Crystal record: W2Sn2S6TeSe (P3m1)

W2Sn2S6TeSe was derived from NbSnS3Se (P3m1; itself made from SnS2 by substitution) by replacing 50% of the Se by Te in an ordered pattern, then replacing Nb by W.

Method
rVV10: plane-wave DFT (our DFT code), gave the structure

Computing times, on virtual CPUs of a shared Intel Xeon (Granite Rapids) server
Method | k-points | One run
rVV10 (our DFT code) | 10×10×1 | 1.8 min on 1 CPU
TPSS (VASP) | 10×10×1 | not given
One run is the wall time to compute the 12-atom cell from scratch, at fixed geometry with those k-points, plus any analysis of its bands, orbitals and charges, which differs between methods.

A machine-learned potential finds that this structure, once disturbed, distorts and gains at least 73 meV per atom. The density of states is a broadened average over interpolated bands, and can be 20% or more from the value at the Fermi level itself. The formation energy's elemental references include the S8 molecule. The geometry comes from the rVV10 functional, which tends to make lattice constants too large, by up to about 3%.

Structure
The crystal is trigonal (P3m1). Its primitive cell in fractional coordinates:
a, b, c = 3.583, 3.583, 24.521 Å; α, β, γ = 90°, 90°, 120°
S 0.6667 0.3333 0.1234
S 0.6667 0.3333 0.6338
S 0.3333 0.6667 0.9975
S 0.3333 0.6667 0.5077
S 0.3333 0.6667 0.2437
S 0.3333 0.6667 0.7534
Te 0 0 0.3758
Se 0 0 0.8755
W 0.6667 0.3333 0.2979
W 0.6667 0.3333 0.8094
Sn 0 0 0.0606
Sn 0 0 0.5712

Properties
Property | rVV10
Formation energy (eV/atom) | −0.343
Volume per atom (Å³) | 22.72
Density of states within 0.4 eV of E_F (states/eV per atom) | 0.33

It has no band gap in rVV10, and the states at the Fermi level are mainly W d and S p.